Relaxed structures: V2Co2Au

One point defect at a time was put into V2Co2Au: Co-on-V antisite; Au vacancy; Co-on-Au antisite. The perfect cell has 30 atoms. Its lattice was held, and the atoms relaxed.

V2Co2Au (P4/mbm), relaxed in r2SCAN:
{"group": "P4/mbm", "cell": {"a": 6.817, "c": 2.71}, "sites": [["Au", "2b", 0, 0, 0.5], ["Co", "4h", 0.1288, 0.3712, 0.5], ["V", "4g", 0.1656, 0.6656, 0]]}

A neutral Co-on-V antisite in V2Co2Au (P4/mbm), 30-atom cell, spin-polarized, relaxed in r2SCAN (doubtful):
{"group": "Amm2", "cell": {"a": 8.129, "b": 9.641, "c": 9.641}, "sites": [["Au", "4e", 0.5, 0.2493, 0.7504], ["Au", "8f", 0.1663, 0.2497, 0.7504], ["Co", "2a", 0, 0, 0.6642], ["Co", "2b", 0.5, 0, 0.1289], ["Co", "2b", 0.5, 0, 0.8692], ["Co", "4c", 0.1642, 0, 0.8734], ["Co", "4c", 0.1666, 0, 0.1306], ["Co", "4e", 0.5, 0.1275, 0.501], ["Co", "8f", 0.1661, 0.1284, 0.4992], ["V", "2a", 0, 0, 0.3326], ["V", "4c", 0.3269, 0, 0.6637], ["V", "4c", 0.3336, 0, 0.3348], ["V", "4d", 0, 0.1646, 0.0017], ["V", "8f", 0.3336, 0.1644, 0.9988]]}

A neutral Co-on-V antisite in V2Co2Au (P4/mbm), 30-atom cell, spin-polarized, relaxed in PBEsol:
{"group": "Amm2", "cell": {"a": 8.078, "b": 9.601, "c": 9.601}, "sites": [["Au", "4e", 0.5, 0.25, 0.2499], ["Au", "8f", 0.1663, 0.2499, 0.7501], ["Co", "2a", 0, 0, 0.6655], ["Co", "2b", 0.5, 0, 0.1276], ["Co", "2b", 0.5, 0, 0.8679], ["Co", "4c", 0.1625, 0, 0.8749], ["Co", "4c", 0.1668, 0, 0.1296], ["Co", "4e", 0.5, 0.1277, 0.502], ["Co", "8f", 0.1647, 0.1291, 0.4993], ["V", "2a", 0, 0, 0.3334], ["V", "4c", 0.3244, 0, 0.6645], ["V", "4c", 0.3325, 0, 0.335], ["V", "4d", 0, 0.1656, 0.002], ["V", "8f", 0.3331, 0.1658, 0.9981]]}

A neutral Au vacancy in V2Co2Au (P4/mbm), 30-atom cell, relaxed in r2SCAN:
{"group": "P4/m", "cell": {"a": 6.817, "c": 8.129}, "sites": [["Au", "1c", 0.5, 0.5, 0], ["Au", "2g", 0, 0, 0.315], ["Au", "2h", 0.5, 0.5, 0.3333], ["Co", "4j", 0.1302, 0.3707, 0], ["Co", "8l", 0.1285, 0.3677, 0.3331], ["V", "4k", 0.1648, 0.6644, 0.5], ["V", "8l", 0.1624, 0.6679, 0.1631]]}

A neutral Au vacancy in V2Co2Au (P4/mbm), 30-atom cell, relaxed in PBEsol:
{"group": "P4/m", "cell": {"a": 6.789, "c": 8.078}, "sites": [["Au", "1c", 0.5, 0.5, 0], ["Au", "2g", 0, 0, 0.3151], ["Au", "2h", 0.5, 0.5, 0.3334], ["Co", "4j", 0.1304, 0.3703, 0], ["Co", "8l", 0.1287, 0.3678, 0.333], ["V", "4k", 0.1643, 0.6649, 0.5], ["V", "8l", 0.1629, 0.6674, 0.1632]]}

A neutral Co-on-Au antisite in V2Co2Au (P4/mbm), 30-atom cell, spin-polarized, relaxed in r2SCAN (doubtful):
{"group": "P4/m", "cell": {"a": 6.817, "c": 8.129}, "sites": [["Au", "1c", 0.5, 0.5, 0], ["Au", "2g", 0, 0, 0.3277], ["Au", "2h", 0.5, 0.5, 0.3326], ["Co", "1a", 0, 0, 0], ["Co", "4j", 0.1298, 0.3729, 0], ["Co", "8l", 0.1295, 0.3726, 0.3331], ["V", "4k", 0.1662, 0.6646, 0.5], ["V", "8l", 0.158, 0.6766, 0.1632]]}

A neutral Co-on-Au antisite in V2Co2Au (P4/mbm), 30-atom cell, spin-polarized, relaxed in PBEsol:
{"group": "P4/m", "cell": {"a": 6.789, "c": 8.078}, "sites": [["Au", "1c", 0.5, 0.5, 0], ["Au", "2g", 0, 0, 0.3264], ["Au", "2h", 0.5, 0.5, 0.3329], ["Co", "1a", 0, 0, 0], ["Co", "4j", 0.1281, 0.3689, 0], ["Co", "8l", 0.1295, 0.3722, 0.3332], ["V", "4k", 0.1671, 0.6653, 0.5], ["V", "8l", 0.16, 0.6758, 0.1644]]}
